Relaxed structures: Hf2SSe2Te

The amount of Br in Hf2SSe2Te was varied, by putting it in place of one Te atom in cells of 54 and 24 atoms. In each cell the atoms and the lattice relaxed.

Hf2SSe2Te (P3m1), relaxed in r2SCAN+D3(BJ):
{"group": "P3m1", "cell": {"a": 3.768, "c": 12.593}, "sites": [["Hf", "1b", "1/3", "2/3", 0.5173], ["Hf", "1b", "1/3", "2/3", 0.9863], ["S", "1a", 0, 0, 0.8792], ["Se", "1c", "2/3", "1/3", 0.1114], ["Se", "1c", "2/3", "1/3", 0.6368], ["Te", "1a", 0, 0, 0.369]]}

Hf2SSe2Te (P3m1), relaxed in PBE+D3(BJ):
{"group": "P3m1", "cell": {"a": 3.713, "c": 12.374}, "sites": [["Hf", "1b", "1/3", "2/3", 0.5169], ["Hf", "1b", "1/3", "2/3", 0.9868], ["S", "1a", 0, 0, 0.8751], ["Se", "1c", "2/3", "1/3", 0.1175], ["Se", "1c", "2/3", "1/3", 0.6418], ["Te", "1a", 0, 0, 0.3618]]}

Br substituting for Te in Hf2SSe2Te (P3m1), 11.1% Br, relaxed in r2SCAN+D3(BJ):
{"group": "R3m", "cell": {"a": 11.286, "c": 37.753}, "sites": [["Br", "3a", 0, 0, 0.8706], ["Hf", "9b", 0.1035, 0.5517, 0.4934], ["Hf", "9b", 0.1104, 0.5552, 0.8289], ["Hf", "9b", 0.111, 0.5555, 0.6713], ["Hf", "9b", 0.111, 0.2221, 0.4945], ["Hf", "9b", 0.1111, 0.2222, 0.338], ["Hf", "9b", 0.1111, 0.2222, 0.671], ["S", "3a", 0, 0, 0.0404], ["S", "3a", 0, 0, 0.3738], ["S", "3a", 0, 0, 0.7068], ["S", "18c", 0.0001, 0.3337, 0.3737], ["Se", "9b", 0.22, 0.11, 0.1209], ["Se", "9b", 0.2206, 0.1103, 0.788], ["Se", "9b", 0.2216, 0.1108, 0.9627], ["Se", "9b", 0.2217, 0.4434, 0.1213], ["Se", "9b", 0.222, 0.444, 0.296], ["Se", "9b", 0.2221, 0.111, 0.2962], ["Te", "3a", 0, 0, 0.2113], ["Te", "3a", 0, 0, 0.544], ["Te", "18c", 0.0004, 0.3309, 0.8775]]}

Br substituting for Te in Hf2SSe2Te (P3m1), 11.1% Br, relaxed in PBE+D3(BJ):
{"group": "R3m", "cell": {"a": 11.15, "c": 37.036}, "sites": [["Br", "3a", 0, 0, 0.8728], ["Hf", "9b", 0.1047, 0.5523, 0.4939], ["Hf", "9b", 0.1106, 0.5553, 0.1614], ["Hf", "9b", 0.1107, 0.5554, 0.8286], ["Hf", "9b", 0.1109, 0.5555, 0.6711], ["Hf", "9b", 0.1111, 0.2222, 0.3378], ["Hf", "9b", 0.1111, 0.5555, 0.3375], ["S", "3a", 0, 0, 0.0417], ["S", "3a", 0, 0, 0.3751], ["S", "3a", 0, 0, 0.7081], ["S", "18c", 0.0001, 0.3337, 0.375], ["Se", "9b", 0.2205, 0.1103, 0.7865], ["Se", "9b", 0.2206, 0.1103, 0.1193], ["Se", "9b", 0.2216, 0.1108, 0.9607], ["Se", "9b", 0.222, 0.444, 0.294], ["Se", "9b", 0.222, 0.111, 0.2942], ["Se", "9b", 0.2221, 0.4441, 0.1198], ["Te", "3a", 0, 0, 0.2132], ["Te", "3a", 0, 0, 0.5462], ["Te", "18c", 0.0007, 0.332, 0.8797]]}

Br substituting for Te in Hf2SSe2Te (P3m1), 25% Br, relaxed in r2SCAN+D3(BJ):
{"group": "P3m1", "cell": {"a": 7.494, "c": 12.575}, "sites": [["Br", "1a", 0, 0, 0.3831], ["Hf", "1c", "2/3", "1/3", 0.5146], ["Hf", "1c", "2/3", "1/3", 0.9876], ["Hf", "3d", 0.1667, 0.3334, 0.9861], ["Hf", "3d", 0.1699, 0.3397, 0.5164], ["S", "1a", 0, 0, 0.8779], ["S", "3d", 0.5005, 0.0009, 0.8785], ["Se", "1b", "1/3", "2/3", 0.1119], ["Se", "1b", "1/3", "2/3", 0.6394], ["Se", "3d", 0.331, 0.1655, 0.6354], ["Se", "3d", 0.3322, 0.1661, 0.1128], ["Te", "3d", 0.0016, 0.5008, 0.366]]}

Br substituting for Te in Hf2SSe2Te (P3m1), 25% Br, relaxed in PBE+D3(BJ):
{"group": "P3m1", "cell": {"a": 7.414, "c": 12.332}, "sites": [["Br", "1a", 0, 0, 0.3777], ["Hf", "1c", "2/3", "1/3", 0.5141], ["Hf", "1c", "2/3", "1/3", 0.9882], ["Hf", "3d", 0.1667, 0.3334, 0.9864], ["Hf", "3d", 0.1695, 0.339, 0.5157], ["S", "1a", 0, 0, 0.8739], ["S", "3d", 0.5006, 0.0011, 0.8746], ["Se", "1b", "1/3", "2/3", 0.1176], ["Se", "1b", "1/3", "2/3", 0.6436], ["Se", "3d", 0.3312, 0.1656, 0.6401], ["Se", "3d", 0.3321, 0.1661, 0.1185], ["Te", "3d", 0.0016, 0.5008, 0.3597]]}
